Relaxed structures from a DFT study of interstitial K in MoO3 (Pnma)

They can include metastable forms and reference structures, such as a clean host or a free molecule. Learned potentials proposed many of the starting structures, and made any amorphous part.

A periodic cell (32 Mo and 96 O atoms), relaxed in r2SCAN+rVV10:
128
Lattice="0 7.3568 -7.8071 0 -7.3568 -7.8071 -13.7642 0 0" pbc="T T T"
Mo -5.436 0.92 -13.965
O -3.779 0.919 -13.8
O -5.968 -0.92 -13.66
O -1.221 -0.918 -13.74
O -7.796 0.919 -13.662
O -12.543 0.922 -13.585
O -9.985 -0.919 -13.524
Mo -8.328 -0.92 -13.359
Mo -1.446 -0.919 -12.014
Mo -1.446 2.759 -12.014
O -5.66 -2.761 -11.788
O -3.103 -0.919 -11.849
O -5.661 0.921 -11.788
O -3.103 2.757 -11.848
O -0.915 -2.758 -11.711
O -12.85 -0.92 -11.713
O -0.914 0.92 -11.709
O -12.85 2.758 -11.71
O -10.661 -2.757 -11.573
O -8.104 -0.921 -11.633
O -10.661 0.919 -11.573
O -8.104 2.761 -11.634
Mo -12.318 -2.759 -11.408
Mo -12.318 0.919 -11.407
Mo -5.436 -2.759 -10.062
Mo -5.436 0.92 -10.062
Mo -5.436 4.598 -10.062
O -3.779 -2.759 -9.896
O -3.779 0.919 -9.897
O -3.779 4.598 -9.896
O -5.968 -4.598 -9.757
O -1.221 -4.597 -9.836
O -7.796 -2.759 -9.758
O -5.968 -0.919 -9.76
O -1.222 -0.922 -9.836
O -7.797 0.92 -9.761
O -5.968 2.759 -9.757
O -1.221 2.76 -9.836
O -7.796 4.598 -9.758
O -12.543 -2.756 -9.682
O -12.543 0.918 -9.681
O -12.543 4.6 -9.682
O -9.985 -4.598 -9.621
O -9.985 -0.919 -9.622
O -9.985 2.759 -9.621
Mo -8.328 -4.598 -9.456
Mo -8.328 -0.92 -9.456
Mo -8.328 2.758 -9.456
Mo -1.446 -4.597 -8.111
Mo -1.446 -0.919 -8.11
Mo -1.446 2.759 -8.111
Mo -1.446 6.437 -8.11
O -5.66 -6.439 -7.884
O -3.103 -4.597 -7.945
O -5.661 -2.758 -7.885
O -3.103 -0.921 -7.945
O -5.66 0.918 -7.884
O -3.103 2.759 -7.945
O -5.661 4.599 -7.885
O -3.103 6.435 -7.945
O -0.915 -6.437 -7.808
O -12.85 -4.598 -7.809
O -0.914 -2.759 -7.805
O -12.85 -0.92 -7.806
O -0.915 0.92 -7.808
O -12.85 2.759 -7.809
O -0.914 4.598 -7.805
O -12.85 6.437 -7.806
O -10.661 -6.435 -7.669
O -8.104 -4.599 -7.73
O -10.661 -2.759 -7.669
O -8.104 -0.918 -7.73
O -10.661 0.921 -7.669
O -8.104 2.758 -7.73
O -10.661 4.597 -7.669
O -8.104 6.439 -7.73
Mo -12.318 -6.437 -7.504
Mo -12.318 -2.76 -7.504
Mo -12.318 0.919 -7.504
Mo -12.318 4.597 -7.504
Mo -5.436 -2.758 -6.159
Mo -5.436 0.92 -6.158
Mo -5.436 4.598 -6.158
O -3.779 -2.759 -5.994
O -3.779 0.919 -5.993
O -3.779 4.598 -5.994
O -5.968 -4.598 -5.856
O -1.222 -4.6 -5.932
O -7.797 -2.759 -5.858
O -5.968 -0.92 -5.853
O -1.221 -0.918 -5.933
O -7.796 0.919 -5.854
O -5.968 2.759 -5.856
O -1.222 2.756 -5.932
O -7.797 4.598 -5.858
O -12.543 -2.76 -5.778
O -12.543 0.922 -5.778
O -12.543 4.597 -5.778
O -9.985 -4.598 -5.718
O -9.985 -0.919 -5.717
O -9.985 2.759 -5.718
Mo -8.328 -4.598 -5.553
Mo -8.328 -0.92 -5.552
Mo -8.328 2.759 -5.553
Mo -1.446 -0.919 -4.207
Mo -1.446 2.759 -4.207
O -5.66 -2.761 -3.98
O -3.103 -0.919 -4.041
O -5.661 0.921 -3.981
O -3.103 2.757 -4.041
O -0.915 -2.758 -3.904
O -12.85 -0.92 -3.905
O -0.914 0.92 -3.902
O -12.85 2.758 -3.903
O -10.661 -2.757 -3.766
O -8.104 -0.921 -3.826
O -10.661 0.919 -3.766
O -8.104 2.761 -3.827
Mo -12.318 -2.759 -3.6
Mo -12.318 0.919 -3.6
Mo -5.436 0.92 -2.255
O -3.779 0.919 -2.09
O -5.968 -0.919 -1.953
O -1.222 -0.922 -2.029
O -7.797 0.92 -1.954
O -12.543 0.918 -1.874
O -9.985 -0.919 -1.814
Mo -8.328 -0.92 -1.649

A periodic cell (1 K, 32 Mo and 96 O atoms, charge +1), relaxed in r2SCAN+rVV10:
129
Lattice="0 7.3568 -7.8071 0 -7.3568 -7.8071 -13.7642 0 0" pbc="T T T"
Mo -5.599 0.907 -14.06
O -3.95 0.867 -13.855
O -6.126 -0.923 -13.798
O -1.104 -0.937 -13.658
O -7.914 0.916 -13.706
O -10.109 -0.941 -13.535
O -12.347 0.898 -13.51
Mo -8.451 -0.929 -13.393
O -2.901 2.755 -12.07
O -5.949 -2.691 -11.97
Mo -1.346 -0.911 -11.935
O -5.796 0.906 -11.871
Mo -1.245 2.758 -11.895
O -3.003 -0.849 -11.811
O -12.754 -0.942 -11.651
O -8.225 -0.924 -11.67
O -8.212 2.761 -11.665
O -0.872 -2.775 -11.596
O -0.771 0.896 -11.586
O -10.603 -2.802 -11.543
O -10.535 0.885 -11.505
O -12.647 2.759 -11.539
Mo -12.254 -2.767 -11.328
Mo -12.19 0.9 -11.32
Mo -5.75 -2.669 -10.262
Mo -5.555 0.943 -10.152
Mo -5.551 4.578 -10.151
O -4.082 -2.538 -10.128
O -6.111 -4.596 -9.985
O -3.899 0.93 -9.987
O -3.894 4.585 -9.986
O -7.942 -2.746 -9.803
O -6.189 -0.874 -9.83
O -1.1 -0.95 -9.751
O -7.953 0.935 -9.81
O -6.092 2.76 -9.846
O -1.178 2.759 -9.767
O -7.949 4.587 -9.808
O -10.117 -4.599 -9.601
O -12.432 -2.753 -9.596
O -10.144 -0.91 -9.633
O -12.432 0.877 -9.6
O -10.132 2.762 -9.615
O -12.433 4.641 -9.601
Mo -8.459 -4.598 -9.49
O -1.347 -4.6 -9.544
Mo -8.486 -0.886 -9.487
Mo -8.475 2.761 -9.485
K -3.896 -4.584 -8.837
O -5.767 -6.381 -7.996
O -5.772 -2.813 -7.998
Mo -1.32 -0.931 -8.027
O -5.756 0.933 -7.999
Mo -1.406 2.755 -8.036
O -5.753 4.586 -7.999
Mo -1.321 6.44 -8.026
O -2.977 -1.032 -7.891
O -3.065 2.756 -7.894
O -2.979 6.536 -7.89
O -8.179 -4.598 -7.778
Mo -1.004 -4.603 -7.824
O -8.242 -0.908 -7.771
O -12.822 2.758 -7.782
O -8.206 2.76 -7.768
O -8.237 6.43 -7.772
O -0.643 -6.487 -7.68
O -12.631 -4.6 -7.722
O -0.643 -2.717 -7.677
O -12.699 -0.888 -7.717
O -0.865 0.922 -7.74
O -0.864 4.59 -7.736
O -12.699 6.403 -7.717
O -10.482 -6.484 -7.642
O -10.482 -2.715 -7.643
O -10.574 0.981 -7.596
O -10.574 4.537 -7.596
Mo -12.134 -6.493 -7.425
Mo -12.134 -2.707 -7.425
Mo -12.23 0.951 -7.429
Mo -12.23 4.565 -7.428
O -2.507 -4.607 -7.077
Mo -5.601 -2.747 -6.256
Mo -5.565 0.922 -6.271
Mo -5.566 4.596 -6.272
O -3.95 -2.714 -6.055
O -6.125 -0.916 -5.992
O -3.918 0.894 -6.032
O -3.919 4.624 -6.032
O -6.088 -4.598 -5.924
O -7.913 -2.755 -5.902
O -1.106 -0.903 -5.851
O -7.933 0.925 -5.926
O -6.077 2.759 -5.941
O -7.935 4.594 -5.929
O -1.227 2.756 -5.842
O -10.087 -4.598 -5.742
O -0.591 -4.601 -5.687
O -12.346 -2.74 -5.703
O -10.108 -0.898 -5.725
O -12.49 0.978 -5.708
O -10.113 2.759 -5.728
O -12.49 4.539 -5.707
Mo -8.431 -4.598 -5.579
Mo -8.45 -0.91 -5.585
Mo -8.458 2.759 -5.593
O -5.94 0.851 -4.159
O -5.791 -2.743 -4.064
Mo -1.349 -0.93 -4.127
Mo -1.394 2.757 -4.118
O -3.005 -0.989 -4.002
O -8.221 -0.915 -3.863
O -8.232 2.76 -3.867
O -3.055 2.759 -3.892
O -0.773 -2.738 -3.781
O -12.755 -0.897 -3.845
O -0.873 0.933 -3.785
O -12.861 2.759 -3.778
O -10.535 -2.721 -3.697
O -10.604 0.964 -3.734
Mo -12.191 -2.739 -3.514
Mo -12.255 0.927 -3.521
Mo -5.742 0.836 -2.451
O -4.073 0.717 -2.315
O -6.18 -0.961 -2.023
O -7.937 0.91 -1.998
O -1.103 -0.897 -1.944
O -10.139 -0.926 -1.825
O -12.433 0.912 -1.788
Mo -8.482 -0.949 -1.679

A periodic cell (1 K, 32 Mo and 96 O atoms, charge -1), relaxed in r2SCAN+rVV10:
129
Lattice="0 7.3568 -7.8071 0 -7.3568 -7.8071 -13.7642 0 0" pbc="T T T"
Mo -5.639 0.874 -13.883
O -3.969 0.882 -13.846
O -6.18 -0.966 -13.733
O -1.111 -0.912 -13.697
O -7.979 0.905 -13.669
O -10.126 -0.967 -13.568
O -12.344 0.906 -13.546
Mo -8.463 -0.944 -13.386
O -2.89 2.753 -12.132
Mo -1.349 -0.914 -11.964
Mo -1.235 2.758 -11.953
O -5.814 -2.766 -11.88
O -3.004 -0.889 -11.812
O -5.791 0.924 -11.837
O -0.855 -2.771 -11.657
O -12.753 -0.941 -11.692
O -8.265 -0.945 -11.664
O -8.22 2.761 -11.665
O -10.592 -2.784 -11.578
O -0.766 0.894 -11.63
O -12.639 2.758 -11.572
O -10.535 0.866 -11.535
Mo -12.242 -2.767 -11.372
Mo -12.189 0.897 -11.359
Mo -5.695 -2.699 -10.116
Mo -5.526 0.944 -10.03
O -3.86 0.953 -9.961
Mo -5.523 4.577 -10.03
O -3.857 4.565 -9.959
O -6.203 -4.592 -9.882
O -4.023 -2.735 -9.911
O -6.178 -0.887 -9.898
O -6.119 2.761 -9.861
O -7.958 -2.746 -9.787
O -1.1 -0.944 -9.79
O -7.957 0.928 -9.8
O -1.186 2.76 -9.802
O -7.956 4.592 -9.798
O -10.117 -4.595 -9.656
O -1.324 -4.602 -9.699
O -10.116 2.759 -9.658
O -12.42 -2.744 -9.637
O -10.129 -0.909 -9.632
O -12.434 0.87 -9.635
O -12.431 4.643 -9.635
Mo -8.454 -4.597 -9.481
Mo -8.465 -0.892 -9.479
Mo -8.453 2.76 -9.492
K -4.362 -4.58 -8.186
Mo -1.321 -0.929 -8.059
Mo -1.398 2.758 -8.064
Mo -1.31 6.443 -8.061
Mo -0.965 -4.606 -7.988
O -5.732 0.904 -7.964
O -5.736 4.617 -7.97
O -5.892 -6.514 -7.893
O -5.9 -2.667 -7.885
O -2.974 -1.018 -7.919
O -3.05 2.761 -7.897
O -2.962 6.543 -7.919
O -0.594 -6.484 -7.774
O -12.62 -4.6 -7.78
O -8.246 -4.596 -7.76
O -0.628 -2.728 -7.763
O -8.239 -0.894 -7.761
O -0.851 0.917 -7.782
O -12.811 2.755 -7.827
O -8.229 2.759 -7.772
O -0.844 4.597 -7.776
O -8.238 6.419 -7.764
O -10.469 -6.469 -7.672
O -10.476 -2.723 -7.667
O -12.69 -0.892 -7.744
O -12.673 6.4 -7.744
O -10.567 0.99 -7.635
O -10.561 4.517 -7.634
Mo -12.12 -6.495 -7.462
Mo -12.127 -2.708 -7.462
Mo -12.221 0.95 -7.47
Mo -12.214 4.558 -7.469
O -2.417 -4.658 -7.182
Mo -5.541 0.928 -6.169
Mo -5.542 4.596 -6.177
Mo -5.637 -2.708 -6.077
O -3.964 -2.739 -6.052
O -6.147 -4.595 -5.981
O -3.881 0.888 -6.013
O -6.106 2.762 -5.995
O -3.882 4.636 -6.024
O -7.979 -2.741 -5.862
O -6.175 -0.869 -5.915
O -1.119 -0.926 -5.89
O -7.943 0.937 -5.901
O -1.166 2.755 -5.892
O -7.945 4.584 -5.906
O -10.125 -0.871 -5.758
O -10.112 -4.597 -5.731
O -0.585 -4.597 -5.743
O -12.351 -2.747 -5.739
O -12.483 0.976 -5.748
O -10.113 2.758 -5.731
O -12.478 4.534 -5.747
Mo -8.447 -4.597 -5.576
Mo -8.462 -0.893 -5.578
Mo -8.451 2.76 -5.583
Mo -1.352 -0.926 -4.155
Mo -1.402 2.757 -4.165
O -5.812 0.936 -4.064
O -5.786 -2.759 -4.029
O -3.006 -0.95 -4
O -3.059 2.759 -4.018
O -12.753 -0.899 -3.884
O -8.263 -0.893 -3.855
O -8.231 2.763 -3.862
O -0.767 -2.735 -3.825
O -10.589 0.946 -3.776
O -0.856 0.928 -3.845
O -12.827 2.758 -3.814
O -10.536 -2.704 -3.732
Mo -12.189 -2.737 -3.552
Mo -12.239 0.927 -3.565
Mo -5.686 0.868 -2.297
O -6.17 -0.947 -2.089
O -4.015 0.912 -2.1
O -1.094 -0.906 -1.985
O -7.959 0.911 -1.982
O -10.128 -0.931 -1.825
O -12.409 0.901 -1.831
Mo -8.465 -0.944 -1.674

A periodic cell (1 K, 32 Mo and 96 O atoms, atomic moments summing to 0.9 μB), relaxed in r2SCAN+rVV10:
129
Lattice="0 7.3568 -7.8071 0 -7.3568 -7.8071 -13.7642 0 0" pbc="T T T"
Mo -5.593 0.904 -14.028
O -6.146 -0.923 -13.813
O -3.939 0.855 -13.848
O -1.101 -0.94 -13.659
O -7.928 0.916 -13.705
O -10.113 -0.941 -13.549
O -12.344 0.898 -13.513
Mo -8.453 -0.929 -13.398
O -2.9 2.757 -12.058
O -5.935 -2.701 -11.96
Mo -1.346 -0.911 -11.926
O -5.786 0.908 -11.865
Mo -1.246 2.759 -11.875
O -3.001 -0.851 -11.811
O -12.744 -0.942 -11.653
O -8.237 -0.928 -11.676
O -8.221 2.76 -11.667
O -10.6 -2.805 -11.552
O -0.859 -2.776 -11.602
O -0.76 0.894 -11.597
O -10.532 0.885 -11.513
O -12.64 2.759 -11.543
Mo -12.25 -2.767 -11.333
Mo -12.187 0.901 -11.326
Mo -5.74 -2.672 -10.232
O -4.069 -2.532 -10.115
Mo -5.547 0.943 -10.122
Mo -5.545 4.574 -10.122
O -6.126 -4.597 -9.986
O -3.887 0.936 -9.979
O -3.885 4.577 -9.978
O -6.208 -0.874 -9.857
O -6.111 2.759 -9.864
O -7.948 -2.747 -9.801
O -1.103 -0.95 -9.752
O -7.965 0.934 -9.812
O -1.183 2.76 -9.768
O -7.963 4.585 -9.809
O -10.113 -4.598 -9.616
O -12.426 -2.753 -9.601
O -10.144 -0.914 -9.645
O -12.429 0.878 -9.605
O -10.137 2.761 -9.628
O -12.429 4.64 -9.606
Mo -8.454 -4.598 -9.493
O -1.349 -4.599 -9.531
Mo -8.484 -0.888 -9.491
Mo -8.478 2.759 -9.491
K -3.903 -4.591 -8.836
O -5.765 -6.391 -7.985
O -5.766 -2.804 -7.986
Mo -1.322 -0.928 -8.018
O -5.752 0.925 -7.996
Mo -1.409 2.757 -8.024
O -5.752 4.592 -7.997
Mo -1.322 6.441 -8.017
O -2.979 -1.023 -7.887
O -3.066 2.758 -7.885
O -2.979 6.535 -7.887
O -8.189 -4.599 -7.78
Mo -1.014 -4.601 -7.801
O -8.249 -0.908 -7.776
O -0.855 0.922 -7.751
O -12.815 2.759 -7.784
O -8.22 2.758 -7.774
O -8.246 6.429 -7.776
O -10.483 -6.475 -7.652
O -0.637 -6.485 -7.685
O -12.631 -4.599 -7.721
O -10.484 -2.721 -7.652
O -0.639 -2.715 -7.681
O -12.694 -0.889 -7.721
O -0.854 4.592 -7.747
O -12.693 6.405 -7.721
O -10.571 0.98 -7.605
O -10.571 4.537 -7.605
Mo -12.134 -6.489 -7.429
Mo -12.135 -2.709 -7.429
Mo -12.227 0.951 -7.435
Mo -12.226 4.566 -7.434
O -2.523 -4.606 -7.067
Mo -5.592 -2.746 -6.222
Mo -5.565 0.92 -6.245
Mo -5.567 4.597 -6.247
O -3.937 -2.702 -6.044
O -6.144 -0.917 -6.005
O -3.914 0.896 -6.024
O -6.101 2.759 -5.973
O -3.915 4.621 -6.027
O -6.104 -4.599 -5.941
O -7.928 -2.755 -5.9
O -1.103 -0.898 -5.851
O -7.943 0.923 -5.927
O -7.944 4.595 -5.93
O -10.089 -4.597 -5.75
O -1.229 2.756 -5.838
O -0.597 -4.6 -5.684
O -12.344 -2.737 -5.705
O -10.112 -0.898 -5.739
O -12.486 0.979 -5.714
O -10.114 2.759 -5.733
O -12.486 4.541 -5.713
Mo -8.43 -4.598 -5.582
Mo -8.452 -0.911 -5.59
Mo -8.455 2.759 -5.598
O -5.929 0.862 -4.15
O -5.784 -2.747 -4.059
Mo -1.347 -0.928 -4.118
Mo -1.392 2.758 -4.106
O -3.003 -0.988 -4.002
O -8.235 -0.912 -3.868
O -8.233 2.76 -3.873
O -3.052 2.759 -3.879
O -0.761 -2.733 -3.792
O -12.745 -0.896 -3.847
O -0.859 0.935 -3.791
O -12.854 2.759 -3.781
O -10.532 -2.721 -3.707
O -10.6 0.967 -3.745
Mo -12.187 -2.739 -3.52
Mo -12.25 0.929 -3.526
Mo -5.735 0.833 -2.422
O -4.063 0.701 -2.304
O -6.202 -0.964 -2.048
O -7.946 0.909 -1.996
O -1.104 -0.894 -1.944
O -10.141 -0.924 -1.837
O -12.425 0.914 -1.793
Mo -8.481 -0.95 -1.684

A periodic cell (1 K, 32 Mo and 96 O atoms, charge +1), relaxed in r2SCAN+rVV10:
129
Lattice="0 7.3568 -7.8071 0 -7.3568 -7.8071 -13.7642 0 0" pbc="T T T"
Mo -5.336 0.884 -14.017
O -3.68 0.86 -13.845
O -5.93 -0.925 -13.666
O -1.332 -0.907 -13.685
O -7.73 0.909 -13.702
O -9.937 -0.904 -13.555
O -12.625 0.92 -13.463
Mo -8.28 -0.924 -13.403
Mo -1.6 -0.898 -11.969
Mo -1.593 2.742 -11.964
O -5.544 -2.791 -11.844
O -3.257 -0.896 -11.837
O -5.551 0.954 -11.843
O -3.251 2.756 -11.814
O -8.059 -0.923 -11.671
O -7.978 2.788 -11.693
O -1.089 -2.724 -11.645
O -12.971 -0.905 -11.617
O -1.058 0.921 -11.644
O -13.059 2.73 -11.636
O -10.792 -2.758 -11.485
O -10.771 0.922 -11.471
Mo -12.447 -2.721 -11.31
Mo -12.428 0.914 -11.306
Mo -5.298 -2.767 -10.123
Mo -5.304 0.938 -10.123
Mo -5.357 4.601 -10.117
O -7.642 -2.774 -9.853
O -3.643 -2.767 -9.941
O -5.773 -0.916 -9.888
O -7.665 0.942 -9.856
O -3.648 0.953 -9.944
O -3.706 4.638 -9.901
O -5.849 -4.614 -9.797
O -1.362 -4.589 -9.779
O -1.326 -0.904 -9.791
O -5.865 2.777 -9.793
O -1.328 2.774 -9.786
O -7.731 4.612 -9.844
O -9.858 -4.513 -9.621
O -12.676 -2.759 -9.59
Mo -8.136 -0.916 -9.551
O -12.662 0.949 -9.588
O -9.882 2.713 -9.632
Mo -8.204 -4.583 -9.507
Mo -8.225 2.755 -9.508
O -12.81 4.542 -9.506
O -9.795 -0.93 -9.403
Mo -1.575 -4.593 -8.056
Mo -1.536 -0.909 -8.068
Mo -1.556 2.772 -8.064
Mo -1.576 6.444 -8.056
O -5.587 -6.496 -7.931
O -3.232 -4.604 -7.905
O -5.455 -2.778 -7.937
O -7.522 -0.913 -7.933
O -3.192 -0.904 -7.898
O -5.467 0.941 -7.936
O -3.214 2.773 -7.924
O -5.603 4.645 -7.929
O -3.231 6.435 -7.922
O -7.956 -4.62 -7.784
O -7.985 2.776 -7.784
O -8.079 6.435 -7.785
O -10.816 -6.408 -7.652
O -1.065 -6.431 -7.713
O -13.014 -4.587 -7.657
O -1.029 -2.749 -7.744
O -12.951 -0.909 -7.734
O -1.012 0.932 -7.742
O -12.995 2.765 -7.658
O -1.046 4.609 -7.725
O -12.97 6.446 -7.71
O -10.818 -2.838 -7.62
O -10.806 0.975 -7.609
O -10.8 4.595 -7.612
Mo -12.46 -6.428 -7.385
Mo -12.462 -2.76 -7.395
Mo -12.454 0.933 -7.388
Mo -12.451 4.609 -7.384
O -9.443 -0.978 -6.468
Mo -5.241 -2.812 -6.215
Mo -5.253 0.967 -6.214
Mo -5.341 4.624 -6.209
O -7.51 -2.815 -5.97
O -3.589 -2.796 -5.997
O -7.541 0.952 -5.969
O -3.602 0.969 -5.998
O -3.685 4.65 -6.048
O -5.803 -4.634 -5.919
O -1.352 -4.593 -5.873
O -5.739 -0.924 -5.925
O -1.284 -0.907 -5.868
O -5.822 2.786 -5.916
O -1.371 2.786 -5.877
O -7.754 4.599 -5.894
O -9.847 -4.513 -5.759
Mo -7.889 -0.942 -5.822
O -12.619 -2.678 -5.653
O -9.856 2.639 -5.736
O -12.649 4.62 -5.659
Mo -8.191 -4.601 -5.612
O -12.611 0.873 -5.645
Mo -8.198 2.742 -5.609
K -10.618 -0.81 -4.536
Mo -1.574 -0.909 -4.159
Mo -1.618 2.812 -4.163
O -8.128 -0.929 -4.082
O -3.231 -0.92 -4.052
O -5.534 -2.77 -4.041
O -5.546 0.922 -4.042
O -3.276 2.78 -4.007
O -1.072 0.947 -3.853
O -7.968 2.723 -3.885
O -1.045 -2.755 -3.848
O -13.122 2.831 -3.823
O -12.962 -0.895 -3.667
O -10.946 -2.978 -3.543
O -11.009 1.277 -3.465
Mo -12.613 -2.828 -3.411
Mo -12.668 1.044 -3.383
Mo -5.356 0.916 -2.312
O -3.704 0.877 -2.105
O -5.955 -0.922 -2.046
O -1.347 -0.908 -1.975
O -7.72 0.908 -2.036
O -9.888 -0.899 -1.946
Mo -8.225 -0.915 -1.702
O -12.892 0.998 -1.679

A periodic cell (1 K, 32 Mo and 96 O atoms, charge +1), relaxed in r2SCAN+rVV10:
129
Lattice="0 7.3568 -7.8071 0 -7.3568 -7.8071 -13.7642 0 0" pbc="T T T"
K -2.916 0.883 -14.569
O -1.084 -0.902 -13.85
Mo -5.886 0.924 -13.703
O -6.244 -0.962 -13.551
O -12.46 0.916 -13.639
O -8.018 0.917 -13.592
O -10.168 -0.959 -13.511
Mo -8.516 -0.975 -13.29
O -4.409 0.961 -12.912
Mo -1.281 -0.946 -12.11
Mo -1.275 2.773 -12.11
O -2.937 -0.954 -11.942
O -2.927 2.811 -11.917
O -0.775 -2.773 -11.822
O -12.736 -0.931 -11.761
O -0.797 0.916 -11.805
O -12.732 2.757 -11.756
O -5.79 -2.776 -11.715
O -10.544 -2.789 -11.602
O -8.307 -0.947 -11.568
O -10.562 0.913 -11.59
O -8.313 2.777 -11.567
Mo -12.201 -2.777 -11.451
O -6.319 0.912 -11.55
Mo -12.219 0.913 -11.441
O -3.999 0.912 -10.142
O -0.977 -4.563 -10.017
Mo -5.542 -2.756 -9.992
Mo -5.656 0.914 -9.958
Mo -5.542 4.585 -9.996
O -3.884 -2.701 -9.867
O -1.111 -0.918 -9.927
O -1.096 2.751 -9.926
O -3.884 4.531 -9.876
O -6.015 -4.62 -9.651
O -12.424 -2.772 -9.729
O -7.9 -2.785 -9.71
O -12.454 0.91 -9.72
O -12.416 4.605 -9.728
O -7.897 4.616 -9.708
O -10.053 -4.644 -9.607
O -10.122 -0.97 -9.565
O -6.121 -0.949 -9.642
O -8.017 0.915 -9.595
O -10.121 2.803 -9.56
O -6.119 2.777 -9.645
Mo -8.402 -4.611 -9.388
Mo -8.467 -0.945 -9.378
Mo -8.466 2.775 -9.378
Mo -1.161 -4.527 -8.306
Mo -1.144 6.351 -8.318
Mo -1.347 -0.9 -8.206
Mo -1.34 2.732 -8.205
O -2.813 6.249 -8.17
O -2.83 -4.447 -8.147
O -0.762 -6.448 -8.017
O -3.003 -0.91 -8.036
O -2.998 2.747 -8.046
O -12.722 -4.592 -7.865
O -0.723 -2.726 -7.912
O -12.715 -0.913 -7.866
O -0.811 0.914 -7.882
O -12.708 2.739 -7.871
O -0.711 4.551 -7.904
O -12.712 6.418 -7.858
O -5.796 -2.787 -7.812
O -5.708 0.915 -7.825
O -5.776 4.621 -7.811
O -10.541 -6.436 -7.677
O -8.231 -4.594 -7.657
O -10.522 -2.754 -7.681
O -8.228 -0.965 -7.657
O -10.525 0.913 -7.684
O -8.22 2.796 -7.657
O -10.515 4.581 -7.672
O -8.221 6.427 -7.655
O -5.491 -6.442 -7.602
Mo -12.198 -6.441 -7.547
Mo -12.18 -2.736 -7.544
Mo -12.181 0.913 -7.546
Mo -12.173 4.559 -7.54
Mo -5.574 -2.77 -6.088
O -1.135 -0.939 -6.058
Mo -5.482 0.916 -6.096
O -1.134 2.764 -6.053
Mo -5.569 4.604 -6.086
O -1.096 -4.633 -6.047
O -3.917 -2.878 -5.956
O -3.823 0.913 -5.953
O -3.912 4.711 -5.94
O -6.268 -4.552 -5.75
O -12.431 -2.758 -5.83
O -7.967 -2.727 -5.774
O -6.025 -0.92 -5.796
O -12.44 0.918 -5.828
O -7.83 0.917 -5.84
O -6.018 2.752 -5.799
O -12.432 4.578 -5.826
O -7.951 4.562 -5.778
O -10.175 -4.57 -5.704
O -10.086 -0.85 -5.652
O -10.08 2.69 -5.655
Mo -8.524 -4.547 -5.482
Mo -8.43 -0.887 -5.486
Mo -8.424 2.723 -5.488
Mo -1.324 -0.925 -4.33
Mo -1.332 2.75 -4.326
O -2.971 -0.957 -4.096
O -2.981 2.771 -4.099
O -0.755 -2.756 -4.021
O -12.72 -0.918 -3.991
O -0.818 0.913 -4.019
O -12.728 2.748 -3.981
O -5.788 -2.752 -3.913
O -5.668 0.917 -3.902
O -10.542 -2.736 -3.799
O -8.165 -0.865 -3.766
O -10.541 0.919 -3.773
O -8.162 2.7 -3.768
Mo -12.197 0.915 -3.651
Mo -12.199 -2.751 -3.644
O -0.949 -0.974 -2.219
Mo -5.486 0.914 -2.179
O -3.824 0.912 -1.975
O -12.436 0.91 -1.928
O -10.05 -0.884 -1.794
O -6.014 -0.91 -1.849
O -7.794 0.916 -1.835
Mo -8.399 -0.915 -1.581
